Relaxed structures: ScBO3

Shear strain was applied to ScBO3 between [0001] and [1-100]. The strain is the decrease of the right angle between them, in hundredths of a radian. Only the atoms relaxed in the strained cells.

ScBO3 (R-3c), relaxed in revPBE (GPAW):
{"group": "R-3c", "cell": {"a": 4.816, "c": 15.623}, "sites": [["B", "6a", 0, 0, 0.25], ["O", "18e", 0, 0.2891, 0.75], ["Sc", "6b", 0, 0, 0]]}

ScBO3 (R-3c), relaxed in SCAN (VASP):
{"group": "R-3c", "cell": {"a": 4.766, "c": 15.26}, "sites": [["B", "6a", 0, 0, 0.25], ["O", "18e", 0, 0.2889, 0.75], ["Sc", "6b", 0, 0, 0]]}

ScBO3 (R-3c), +1.2% shear strain between [0001] and [1-100], relaxed in PBEsol (VASP):
{"group": "C2/c", "cell": {"a": 8.253, "b": 4.765, "c": 5.742, "beta": 117.93}, "sites": [["B", "4e", 0, 0.2492, 0.75], ["O", "4e", 0, 0.0413, 0.25], ["O", "8f", 0.1454, 0.3948, 0.7509], ["Sc", "4d", 0.25, 0.25, 0.5]]}

ScBO3 (R-3c), +1.2% shear strain between [0001] and [1-100], relaxed in SCAN (VASP):
{"group": "C2/c", "cell": {"a": 8.255, "b": 4.766, "c": 5.754, "beta": 117.88}, "sites": [["B", "4e", 0, 0.2492, 0.75], ["O", "4e", 0, 0.0397, 0.25], ["O", "8f", 0.1446, 0.3941, 0.7509], ["Sc", "4d", 0.25, 0.25, 0.5]]}

ScBO3 (R-3c), +1.2% shear strain between [0001] and [1-100], relaxed in vdW-DF-cx (SIESTA):
{"group": "C2/c", "cell": {"a": 8.264, "b": 4.771, "c": 5.723, "beta": 118.08}, "sites": [["B", "4e", 0, 0.2491, 0.75], ["O", "4e", 0, 0.0429, 0.25], ["O", "8f", 0.1462, 0.3956, 0.751], ["Sc", "4d", 0.25, 0.25, 0.5]]}

ScBO3 (R-3c), +2.4% shear strain between [0001] and [1-100], relaxed in PBEsol (VASP):
{"group": "C2/c", "cell": {"a": 8.253, "b": 4.765, "c": 5.713, "beta": 117.4}, "sites": [["B", "4e", 0, 0.2483, 0.75], ["O", "4e", 0, 0.0421, 0.25], ["O", "8f", 0.1455, 0.3945, 0.7519], ["Sc", "4d", 0.25, 0.25, 0.5]]}

ScBO3 (R-3c), +2.4% shear strain between [0001] and [1-100], relaxed in SCAN (VASP):
{"group": "C2/c", "cell": {"a": 8.256, "b": 4.766, "c": 5.725, "beta": 117.35}, "sites": [["B", "4e", 0, 0.2484, 0.75], ["O", "4e", 0, 0.0405, 0.25], ["O", "8f", 0.1447, 0.3938, 0.7518], ["Sc", "4d", 0.25, 0.25, 0.5]]}

ScBO3 (R-3c), +2.4% shear strain between [0001] and [1-100], relaxed in vdW-DF-cx (SIESTA):
{"group": "C2/c", "cell": {"a": 8.265, "b": 4.771, "c": 5.694, "beta": 117.55}, "sites": [["B", "4e", 0, 0.2482, 0.75], ["O", "4e", 0, 0.0438, 0.25], ["O", "8f", 0.1463, 0.3952, 0.7521], ["Sc", "4d", 0.25, 0.25, 0.5]]}

ScBO3 (R-3c), +3.6% shear strain between [0001] and [1-100], relaxed in PBEsol (VASP):
{"group": "C2/c", "cell": {"a": 8.254, "b": 4.765, "c": 5.685, "beta": 116.86}, "sites": [["B", "4e", 0, 0.2475, 0.75], ["O", "4e", 0, 0.0429, 0.25], ["O", "8f", 0.1456, 0.3941, 0.753], ["Sc", "4d", 0.25, 0.25, 0.5]]}

ScBO3 (R-3c), +3.6% shear strain between [0001] and [1-100], relaxed in revPBE (GPAW):
{"group": "C2/c", "cell": {"a": 8.343, "b": 4.816, "c": 5.815, "beta": 116.49}, "sites": [["B", "4e", 0, 0.2478, 0.75], ["O", "4e", 0, 0.0411, 0.25], ["O", "8f", 0.145, 0.3935, 0.7525], ["Sc", "4d", 0.25, 0.25, 0.5]]}

ScBO3 (R-3c), +3.6% shear strain between [0001] and [1-100], relaxed in SCAN (VASP):
{"group": "C2/c", "cell": {"a": 8.256, "b": 4.766, "c": 5.696, "beta": 116.81}, "sites": [["B", "4e", 0, 0.2479, 0.75], ["O", "4e", 0, 0.041, 0.25], ["O", "8f", 0.1449, 0.3936, 0.7529], ["Sc", "4d", 0.25, 0.25, 0.5]]}

ScBO3 (R-3c), +3.6% shear strain between [0001] and [1-100], relaxed in vdW-DF-cx (SIESTA):
{"group": "C2/c", "cell": {"a": 8.265, "b": 4.771, "c": 5.665, "beta": 117.02}, "sites": [["B", "4e", 0, 0.2473, 0.75], ["O", "4e", 0, 0.0448, 0.25], ["O", "8f", 0.1465, 0.3947, 0.7533], ["Sc", "4d", 0.25, 0.25, 0.5]]}
